Relaxed structures: Ti3Ga2N

In Ti3Ga2N, one N atom in 4 was replaced by C, P or S. All runs used one cell of 24 atoms, in which the atoms and the lattice relaxed.

Ti3Ga2N (P4132), relaxed in BEEF-vdW (VASP):
{"group": "P4_132", "cell": {"a": 6.882}, "sites": [["Ga", "8c", 0.0696, 0.0696, 0.0696], ["N", "4a", 0.125, 0.625, 0.875], ["Ti", "12d", 0.0405, 0.875, 0.7095]]}

Ti3Ga2N (P4132), relaxed in HSE06 (our DFT code):
{"group": "P4_132", "cell": {"a": 6.821}, "sites": [["Ga", "8c", 0.0711, 0.0711, 0.0711], ["N", "4a", 0.125, 0.625, 0.875], ["Ti", "12d", 0.0397, 0.875, 0.7103]]}

C substituting for N in Ti3Ga2N (P4132), 1 in 4, relaxed in r2SCAN (our DFT code):
{"group": "R32", "cell": {"a": 9.701, "c": 11.852}, "sites": [["C", "3a", 0, 0, 0], ["Ga", "6c", 0, 0, 0.3042], ["Ga", "18f", 0.0466, 0.5937, 0.3984], ["N", "9e", 0, 0.249, 0.5], ["Ti", "9d", 0, 0.4167, 0], ["Ti", "9e", 0, 0.8349, 0.5], ["Ti", "18f", 0.0553, 0.1968, 0.111]]}

C substituting for N in Ti3Ga2N (P4132), 1 in 4, relaxed in PBEsol (our DFT code):
{"group": "R32", "cell": {"a": 9.632, "c": 11.769}, "sites": [["C", "3a", 0, 0, 0], ["Ga", "6c", 0, 0, 0.3052], ["Ga", "18f", 0.0457, 0.592, 0.398], ["N", "9e", 0, 0.2489, 0.5], ["Ti", "9d", 0, 0.4169, 0], ["Ti", "9e", 0, 0.8347, 0.5], ["Ti", "18f", 0.0554, 0.1967, 0.1115]]}

C substituting for N in Ti3Ga2N (P4132), 1 in 4, relaxed in BEEF-vdW (VASP):
{"group": "R32", "cell": {"a": 9.763, "c": 11.931}, "sites": [["C", "3a", 0, 0, 0], ["Ga", "6c", 0, 0, 0.3053], ["Ga", "18f", 0.0458, 0.592, 0.398], ["N", "9e", 0, 0.2491, 0.5], ["Ti", "9d", 0, 0.4168, 0], ["Ti", "9e", 0, 0.8347, 0.5], ["Ti", "18f", 0.0554, 0.1964, 0.1111]]}

C substituting for N in Ti3Ga2N (P4132), 1 in 4, relaxed in r2SCAN+SOC (our DFT code):
{"group": "R32", "cell": {"a": 9.701, "c": 11.851}, "sites": [["C", "3a", 0, 0, 0], ["Ga", "6c", 0, 0, 0.3042], ["Ga", "18f", 0.0466, 0.5937, 0.3984], ["N", "9e", 0, 0.249, 0.5], ["Ti", "9d", 0, 0.4167, 0], ["Ti", "9e", 0, 0.835, 0.5], ["Ti", "18f", 0.0553, 0.1969, 0.111]]}

C substituting for N in Ti3Ga2N (P4132), 1 in 4, relaxed in HSE06 (our DFT code):
{"group": "R32", "cell": {"a": 9.684, "c": 11.83}, "sites": [["C", "3a", 0, 0, 0], ["Ga", "6c", 0, 0, 0.3038], ["Ga", "18f", 0.047, 0.5943, 0.3985], ["N", "9e", 0, 0.2492, 0.5], ["Ti", "9d", 0, 0.4162, 0], ["Ti", "9e", 0, 0.8355, 0.5], ["Ti", "18f", 0.0552, 0.1972, 0.1105]]}

P substituting for N in Ti3Ga2N (P4132), 1 in 4, relaxed in r2SCAN (our DFT code):
{"group": "R32", "cell": {"a": 9.841, "c": 12.03}, "sites": [["Ga", "6c", 0, 0, 0.3048], ["Ga", "18f", 0.0461, 0.5932, 0.3981], ["N", "9e", 0, 0.2407, 0.5], ["P", "3a", 0, 0, 0], ["Ti", "9d", 0, 0.4198, 0], ["Ti", "9e", 0, 0.8365, 0.5], ["Ti", "18f", 0.0519, 0.209, 0.1208]]}

P substituting for N in Ti3Ga2N (P4132), 1 in 4, relaxed in PBEsol (our DFT code):
{"group": "R32", "cell": {"a": 9.771, "c": 11.945}, "sites": [["Ga", "6c", 0, 0, 0.3056], ["Ga", "18f", 0.0447, 0.5914, 0.3976], ["N", "9e", 0, 0.2402, 0.5], ["P", "3a", 0, 0, 0], ["Ti", "9d", 0, 0.4194, 0], ["Ti", "9e", 0, 0.8362, 0.5], ["Ti", "18f", 0.052, 0.2088, 0.1215]]}

P substituting for N in Ti3Ga2N (P4132), 1 in 4, relaxed in BEEF-vdW (VASP):
{"group": "R32", "cell": {"a": 9.904, "c": 12.111}, "sites": [["Ga", "6c", 0, 0, 0.3057], ["Ga", "18f", 0.0451, 0.5916, 0.3977], ["N", "9e", 0, 0.2404, 0.5], ["P", "3a", 0, 0, 0], ["Ti", "9d", 0, 0.4196, 0], ["Ti", "9e", 0, 0.8361, 0.5], ["Ti", "18f", 0.052, 0.2089, 0.121]]}

P substituting for N in Ti3Ga2N (P4132), 1 in 4, relaxed in r2SCAN+SOC (our DFT code):
{"group": "R32", "cell": {"a": 9.841, "c": 12.029}, "sites": [["Ga", "6c", 0, 0, 0.3048], ["Ga", "18f", 0.0461, 0.5932, 0.3981], ["N", "9e", 0, 0.2407, 0.5], ["P", "3a", 0, 0, 0], ["Ti", "9d", 0, 0.4198, 0], ["Ti", "9e", 0, 0.8365, 0.5], ["Ti", "18f", 0.0519, 0.2091, 0.1208]]}

P substituting for N in Ti3Ga2N (P4132), 1 in 4, relaxed in HSE06 (our DFT code):
{"group": "R32", "cell": {"a": 9.828, "c": 11.991}, "sites": [["Ga", "6c", 0, 0, 0.3044], ["Ga", "18f", 0.0463, 0.5931, 0.3983], ["N", "9e", 0, 0.2409, 0.5], ["P", "3a", 0, 0, 0], ["Ti", "9d", 0, 0.4197, 0], ["Ti", "9e", 0, 0.8374, 0.5], ["Ti", "18f", 0.0527, 0.2101, 0.1197]]}

S substituting for N in Ti3Ga2N (P4132), 1 in 4, relaxed in r2SCAN (our DFT code):
{"group": "R32", "cell": {"a": 9.82, "c": 12.002}, "sites": [["Ga", "6c", 0, 0, 0.305], ["Ga", "18f", 0.0473, 0.5944, 0.3984], ["N", "9e", 0, 0.2416, 0.5], ["S", "3a", 0, 0, 0], ["Ti", "9d", 0, 0.4186, 0], ["Ti", "9e", 0, 0.8362, 0.5], ["Ti", "18f", 0.0524, 0.2079, 0.1197]]}

S substituting for N in Ti3Ga2N (P4132), 1 in 4, relaxed in PBEsol (our DFT code):
{"group": "R32", "cell": {"a": 9.749, "c": 11.917}, "sites": [["Ga", "6c", 0, 0, 0.3059], ["Ga", "18f", 0.0461, 0.5927, 0.3979], ["N", "9e", 0, 0.2413, 0.5], ["S", "3a", 0, 0, 0], ["Ti", "9d", 0, 0.4184, 0], ["Ti", "9e", 0, 0.8359, 0.5], ["Ti", "18f", 0.0523, 0.2075, 0.1203]]}

S substituting for N in Ti3Ga2N (P4132), 1 in 4, relaxed in BEEF-vdW (VASP):
{"group": "R32", "cell": {"a": 9.885, "c": 12.086}, "sites": [["Ga", "6c", 0, 0, 0.3059], ["Ga", "18f", 0.0463, 0.5926, 0.398], ["N", "9e", 0, 0.2413, 0.5], ["S", "3a", 0, 0, 0], ["Ti", "9d", 0, 0.4186, 0], ["Ti", "9e", 0, 0.8359, 0.5], ["Ti", "18f", 0.0525, 0.2079, 0.1201]]}

S substituting for N in Ti3Ga2N (P4132), 1 in 4, relaxed in r2SCAN+SOC (our DFT code):
{"group": "R32", "cell": {"a": 9.82, "c": 12.002}, "sites": [["Ga", "6c", 0, 0, 0.305], ["Ga", "18f", 0.0473, 0.5944, 0.3985], ["N", "9e", 0, 0.2416, 0.5], ["S", "3a", 0, 0, 0], ["Ti", "9d", 0, 0.4186, 0], ["Ti", "9e", 0, 0.8362, 0.5], ["Ti", "18f", 0.0524, 0.2079, 0.1197]]}

S substituting for N in Ti3Ga2N (P4132), 1 in 4, relaxed in HSE06 (our DFT code):
{"group": "R32", "cell": {"a": 9.802, "c": 11.963}, "sites": [["Ga", "6c", 0, 0, 0.3046], ["Ga", "18f", 0.0474, 0.5943, 0.3985], ["N", "9e", 0, 0.2415, 0.5], ["S", "3a", 0, 0, 0], ["Ti", "9d", 0, 0.4184, 0], ["Ti", "9e", 0, 0.8369, 0.5], ["Ti", "18f", 0.053, 0.2085, 0.1187]]}
